Relaxed structures: MoRh

Films of MoRh with (110) faces were cut to different thicknesses. Each has the bulk's composition, and bare surfaces. Indices refer to the conventional cell of the ordered crystal (P4/mmm). On the cubic axes of the simpler crystal in which Mo and Rh aren't told apart, (110) is of the type {100}. The in-plane lattice was held at the bulk's, and all atoms relaxed.

MoRh (P4/mmm), relaxed in r2SCAN+SOC:
{"group": "P4/mmm", "cell": {"a": 2.729, "c": 3.892}, "sites": [["Mo", "1a", 0, 0, 0], ["Rh", "1d", 0.5, 0.5, 0.5]]}

The (110) surface of MoRh (P4/mmm), 5.8 Å film, relaxed in r2SCAN:
6
Lattice="3.891 0 0 0 3.8585 0 0 0 16.8389" pbc="T T F"
Rh 1.946 0 6.568
Mo 0 1.929 6.579
Mo 0 0 8.419
Rh 1.946 1.929 8.419
Rh 1.946 0 10.271
Mo 0 1.929 10.26

The (110) surface of MoRh (P4/mmm), 5.8 Å film, relaxed in PBEsol:
6
Lattice="3.8681 0 0 0 3.8389 0 0 0 16.8389" pbc="T T F"
Rh 1.934 0 6.578
Mo 0 1.919 6.58
Mo 0 0 8.419
Rh 1.934 1.919 8.419
Rh 1.934 0 10.261
Mo 0 1.919 10.259

The (110) surface of MoRh (P4/mmm), 5.8 Å film, relaxed in r2SCAN+SOC:
6
Lattice="3.8916 0 0 0 3.8589 0 0 0 16.8389" pbc="T T F"
Rh 1.946 0 6.567
Mo 0 1.929 6.578
Mo 0 0 8.419
Rh 1.946 1.929 8.419
Rh 1.946 0 10.272
Mo 0 1.929 10.261

The (110) surface of MoRh (P4/mmm), 7.7 Å film, relaxed in r2SCAN:
8
Lattice="3.891 0 0 0 3.8585 0 0 0 18.7583" pbc="T T F"
Rh 1.946 0 6.556
Mo 0 1.929 6.627
Mo 0 0 8.325
Rh 1.946 1.929 8.406
Rh 1.946 0 10.352
Mo 0 1.929 10.433
Mo 0 0 12.131
Rh 1.946 1.929 12.203

The (110) surface of MoRh (P4/mmm), 7.7 Å film, relaxed in PBEsol:
8
Lattice="3.8681 0 0 0 3.8389 0 0 0 18.7583" pbc="T T F"
Rh 1.934 0 6.571
Mo 0 1.919 6.633
Mo 0 0 8.342
Rh 1.934 1.919 8.411
Rh 1.934 0 10.347
Mo 0 1.919 10.417
Mo 0 0 12.126
Rh 1.934 1.919 12.187

The (110) surface of MoRh (P4/mmm), 7.7 Å film, relaxed in r2SCAN+SOC:
8
Lattice="3.8916 0 0 0 3.8589 0 0 0 18.7583" pbc="T T F"
Rh 1.946 0 6.555
Mo 0 1.929 6.625
Mo 0 0 8.326
Rh 1.946 1.929 8.406
Rh 1.946 0 10.353
Mo 0 1.929 10.432
Mo 0 0 12.133
Rh 1.946 1.929 12.203

The (110) surface of MoRh (P4/mmm), 9.6 Å film, relaxed in r2SCAN:
10
Lattice="3.891 0 0 0 3.8585 0 0 0 20.6777" pbc="T T F"
Rh 1.946 0 6.555
Mo 0 1.929 6.612
Mo 0 0 8.338
Rh 1.946 1.929 8.415
Rh 1.946 0 10.339
Mo 0 1.929 10.339
Mo 0 0 12.34
Rh 1.946 1.929 12.263
Rh 1.946 0 14.123
Mo 0 1.929 14.066

The (110) surface of MoRh (P4/mmm), 9.6 Å film, relaxed in PBEsol:
10
Lattice="3.8681 0 0 0 3.8389 0 0 0 20.6777" pbc="T T F"
Rh 1.934 0 6.576
Mo 0 1.919 6.622
Mo 0 0 8.353
Rh 1.934 1.919 8.426
Rh 1.934 0 10.339
Mo 0 1.919 10.339
Mo 0 0 12.324
Rh 1.934 1.919 12.252
Rh 1.934 0 14.102
Mo 0 1.919 14.056

The (110) surface of MoRh (P4/mmm), 9.6 Å film, relaxed in r2SCAN+SOC:
10
Lattice="3.8916 0 0 0 3.8589 0 0 0 20.6777" pbc="T T F"
Rh 1.946 0 6.554
Mo 0 1.929 6.609
Mo 0 0 8.338
Rh 1.946 1.929 8.415
Rh 1.946 0 10.339
Mo 0 1.929 10.339
Mo 0 0 12.34
Rh 1.946 1.929 12.263
Rh 1.946 0 14.124
Mo 0 1.929 14.069

The (110) surface of MoRh (P4/mmm), 11.5 Å film, relaxed in r2SCAN:
12
Lattice="3.891 0 0 0 3.8585 0 0 0 22.5971" pbc="T T F"
Rh 1.946 0 6.552
Mo 0 1.929 6.604
Mo 0 0 8.327
Rh 1.946 1.929 8.408
Rh 1.946 0 10.343
Mo 0 1.929 10.368
Mo 0 0 12.229
Rh 1.946 1.929 12.254
Rh 1.946 0 14.189
Mo 0 1.929 14.27
Mo 0 0 15.993
Rh 1.946 1.929 16.045

The (110) surface of MoRh (P4/mmm), 11.5 Å film, relaxed in PBEsol:
12
Lattice="3.8681 0 0 0 3.8389 0 0 0 22.5971" pbc="T T F"
Rh 1.934 0 6.577
Mo 0 1.919 6.621
Mo 0 0 8.349
Rh 1.934 1.919 8.424
Rh 1.934 0 10.348
Mo 0 1.919 10.369
Mo 0 0 12.228
Rh 1.934 1.919 12.249
Rh 1.934 0 14.173
Mo 0 1.919 14.248
Mo 0 0 15.976
Rh 1.934 1.919 16.02

The (110) surface of MoRh (P4/mmm), 11.5 Å film, relaxed in r2SCAN+SOC:
12
Lattice="3.8916 0 0 0 3.8589 0 0 0 22.5971" pbc="T T F"
Rh 1.946 0 6.551
Mo 0 1.929 6.604
Mo 0 0 8.327
Rh 1.946 1.929 8.408
Rh 1.946 0 10.343
Mo 0 1.929 10.368
Mo 0 0 12.229
Rh 1.946 1.929 12.254
Rh 1.946 0 14.189
Mo 0 1.929 14.27
Mo 0 0 15.993
Rh 1.946 1.929 16.046
